Relaxed structures: Sc4SSe5

A uniaxial stress strained Sc4SSe5 along [100]. Positive strain is tensile. Indices refer to the conventional cell of the ordered crystal (C2/m). The atoms and the rest of the lattice relaxed, so that the only stress is the imposed one.

Sc4SSe5 (C2/m), relaxed in PBEsol (GPAW):
{"group": "C2/m", "cell": {"a": 16.386, "b": 3.748, "c": 7.6, "beta": 103.92}, "sites": [["S", "2c", 0, 0, 0.5], ["Sc", "4i", 0.0034, 0.5, 0.7545], ["Sc", "4i", 0.1706, 0, 0.5974], ["Se", "2a", 0, 0, 0], ["Se", "4i", 0.1636, 0.5, 0.3387], ["Se", "4i", 0.1644, 0.5, 0.8334]]}

Sc4SSe5 (C2/m), +0.8% uniaxial strain along [100], relaxed in r2SCAN (VASP):
{"group": "C2/m", "cell": {"a": 16.766, "b": 3.817, "c": 7.727, "beta": 104.25}, "sites": [["S", "2c", 0, 0, 0.5], ["Sc", "4i", 0.0031, 0.5, 0.7557], ["Sc", "4i", 0.1728, 0, 0.6023], ["Se", "2a", 0, 0, 0], ["Se", "4i", 0.1615, 0.5, 0.8302], ["Se", "4i", 0.1631, 0.5, 0.3464]]}

Sc4SSe5 (C2/m), +0.8% uniaxial strain along [100], relaxed in PBEsol (GPAW):
{"group": "C2/m", "cell": {"a": 16.517, "b": 3.744, "c": 7.587, "beta": 104.12}, "sites": [["S", "2c", 0, 0, 0.5], ["Sc", "4i", 0.0032, 0.5, 0.7538], ["Sc", "4i", 0.1712, 0, 0.5986], ["Se", "2a", 0, 0, 0], ["Se", "4i", 0.1634, 0.5, 0.8341], ["Se", "4i", 0.1636, 0.5, 0.3391]]}

Sc4SSe5 (C2/m), +1.6% uniaxial strain along [100], relaxed in r2SCAN (VASP):
{"group": "C2/m", "cell": {"a": 16.899, "b": 3.812, "c": 7.71, "beta": 104.42}, "sites": [["S", "2c", 0, 0, 0.5], ["Sc", "4i", 0.003, 0.5, 0.7549], ["Sc", "4i", 0.1736, 0, 0.6038], ["Se", "2a", 0, 0, 0], ["Se", "4i", 0.1606, 0.5, 0.831], ["Se", "4i", 0.163, 0.5, 0.3468]]}

Sc4SSe5 (C2/m), +1.6% uniaxial strain along [100], relaxed in PBEsol (GPAW):
{"group": "C2/m", "cell": {"a": 16.648, "b": 3.74, "c": 7.573, "beta": 104.31}, "sites": [["S", "2c", 0, 0, 0.5], ["Sc", "4i", 0.003, 0.5, 0.7532], ["Sc", "4i", 0.1718, 0, 0.6], ["Se", "2a", 0, 0, 0], ["Se", "4i", 0.1624, 0.5, 0.8349], ["Se", "4i", 0.1635, 0.5, 0.3395]]}

Sc4SSe5 (C2/m), +2.4% uniaxial strain along [100], relaxed in r2SCAN (VASP):
{"group": "C2/m", "cell": {"a": 17.032, "b": 3.807, "c": 7.694, "beta": 104.58}, "sites": [["S", "2c", 0, 0, 0.5], ["Sc", "4i", 0.003, 0.5, 0.7542], ["Sc", "4i", 0.1745, 0, 0.6054], ["Se", "2a", 0, 0, 0], ["Se", "4i", 0.1598, 0.5, 0.8319], ["Se", "4i", 0.1629, 0.5, 0.3473]]}

Sc4SSe5 (C2/m), +2.4% uniaxial strain along [100], relaxed in PBEsol (GPAW):
{"group": "C2/m", "cell": {"a": 16.78, "b": 3.736, "c": 7.56, "beta": 104.51}, "sites": [["S", "2c", 0, 0, 0.5], ["Sc", "4i", 0.0028, 0.5, 0.7526], ["Sc", "4i", 0.1726, 0, 0.6015], ["Se", "2a", 0, 0, 0], ["Se", "4i", 0.1615, 0.5, 0.8357], ["Se", "4i", 0.1633, 0.5, 0.3401]]}

Sc4SSe5 (C2/m), +2.4% uniaxial strain along [100], other dimensions held, relaxed in r2SCAN (VASP):
{"group": "C2/m", "cell": {"a": 17.032, "b": 3.822, "c": 7.754, "beta": 104.41}, "sites": [["S", "2c", 0, 0, 0.5], ["Sc", "4i", 0.0027, 0.5, 0.7546], ["Sc", "4i", 0.1738, 0, 0.6038], ["Se", "2a", 0, 0, 0], ["Se", "4i", 0.1594, 0.5, 0.8287], ["Se", "4i", 0.1631, 0.5, 0.3483]]}

Sc4SSe5 (C2/m), +2.4% uniaxial strain along [100], other dimensions held, relaxed in PBEsol (GPAW):
{"group": "C2/m", "cell": {"a": 16.78, "b": 3.748, "c": 7.611, "beta": 104.24}, "sites": [["S", "2c", 0, 0, 0.5], ["Sc", "4i", 0.0025, 0.5, 0.7527], ["Sc", "4i", 0.1721, 0, 0.6003], ["Se", "2a", 0, 0, 0], ["Se", "4i", 0.1608, 0.5, 0.8327], ["Se", "4i", 0.1636, 0.5, 0.341]]}
